Orthorhombic ErFeO3 from first principles

The starting structure is Materials Project mp-19935.

VASP relaxed the atoms and the lattice in PBE+U, with PBE PAW potentials (O, Fe_pv, Er_3), a 520 eV cutoff, Gaussian smearing of 0.05 eV, U = 5.3 eV on Fe d and 4×3×4 k-points along the computed cell's own vectors. r2SCAN was run once at that geometry, with no U, from the same starting spins. The spins are collinear and spin–orbit coupling is left out, so no moment has an orbital part. An atom's moment is the part within a sphere round it, so the atoms' moments needn't add up to the cell's. In a test, such moments on V to Ni lay typically 0.2 to 0.4 μB from measured ordered moments. In a test, a search of spin orders like the one below ended with antiparallel spins for three in four known antiferromagnets, and with parallel ones for seven in eight ferromagnets.

Computing times, on virtual CPUs of a shared server
Method | k-points | Work | Runs | Total CPU time
PBE+U (VASP) | 4×3×4 | 1 cell of 20 atoms, relaxed | 6 | 1.7 h
r2SCAN (VASP) | 4×3×4 | 1 cell of 20 atoms, fixed geometry | 1 | 39 min
A total includes any relaxation, mostly from another method's geometry, and further runs for band edges, spin states, other properties or references, whose cells and meshes can differ.

The 4f electrons of Er are frozen in the core, as in Er³⁺, so no computed moment includes theirs. By Hund's rules the free ion has 9 μB, from spin and orbit together, and a crystal's field can lower that. The PBE+U formation energy is against the pure elements, each relaxed by the same method but with no U on Fe. It includes the fitted corrections of Wang et al. (2021) that the Materials Project uses: −0.687 eV for each O and −2.256 eV for each Fe. In a test on known compounds, such values lay typically 0.05 eV per atom from measured enthalpies, and over 0.18 in one case of ten. It doesn't show whether the crystal is stable against other compounds.

The crystal is orthorhombic (Pnma). Its 20-atom cell in POSCAR format:
ErFeO3
1.0
5.6091 0 0
0 7.6684 0
0 0 5.2789
O Fe Er
12 4 4
Direct
0.3055 0.4384 0.6918
0.1945 0.5616 0.1918
0.8055 0.0616 0.8082
0.6945 0.9384 0.3082
0.6945 0.5616 0.3082
0.8055 0.4384 0.8082
0.1945 0.9384 0.1918
0.3055 0.0616 0.6918
0.4546 0.25 0.1201
0.0454 0.75 0.6201
0.9546 0.25 0.3799
0.5454 0.75 0.8799
0.5 0.5 0
0 0.5 0.5
0 0 0.5
0.5 0 0
0.9299 0.75 0.0208
0.5701 0.25 0.5208
0.4299 0.75 0.4792
0.0701 0.25 0.9792

Spin moments in μB, without the 4f electrons of Er, in the same order of atoms:
PBE+U: 0.01 −0.01 0.01 −0.01 0.01 −0.01 0.01 −0.01 0.00 0.00 0.00 0.00 4.22 −4.22 4.22 −4.22 0.00 0.00 0.00 0.00
r2SCAN: 0.01 −0.01 0.01 −0.01 0.01 −0.01 0.01 −0.01 0.00 0.00 0.00 0.00 4.01 −4.01 4.01 −4.01 0.00 0.00 0.00 0.00

Property | Method and value
Net spin moment of the 20-atom cell, without the 4f electrons of Er | PBE+U gives 0.00 μB, r2SCAN gives 0.00 μB
Formation energy | PBE+U gives −2.908 eV/atom
Volume | PBE+U gives 11.35 Å³ per atom

In PBE+U the state given has antiparallel spins that cancel, and a gap at the computed k-points. Its spins started with sizes of 5 μB on Fe. The crystal was first relaxed from a start with parallel spins, and two other patterns of signs were then tried at that geometry. The lower lay 168 meV per atom of Fe below the first state, so it was relaxed in its turn and is the one given. The first had parallel spins, with a net moment of 20.00 μB for this cell. An order that wasn't tried may lie lower. The relaxation kept the symmetry of the atoms and their starting spins. Any distortions of under 0.02 Å were then averaged out.

The measured lattice constant c is 5.263 Å (Marezio et al., 1970; the middle of 3 reports), while PBE+U gives 5.279 Å. The measured lattice constant a is 5.582 Å (Marezio et al., 1970; the middle of 3 reports), while PBE+U gives 5.609 Å. The measured lattice constant b is 7.591 Å (Marezio et al., 1970; the middle of 3 reports), while PBE+U gives 7.668 Å. The measured magnetic order is antiferromagnetic (quoted by “Giant shifts of crystal-field excitations with temperature as consequence of internal magnetic exchange fields”, 2021). The measured formation enthalpy is −2.903 eV/atom at 298 K (quoted by Petrov, 2015; it is an enthalpy at finite temperature), while PBE+U gives −2.908 eV/atom. The measured ordered moment of Fe is 4.62 μB at 43 K (Koehler et al., 1960; it includes the orbital moment). The measured ordered moment of Er is 5.8 μB at 1 K (Koehler et al., 1960; it includes the orbital moment).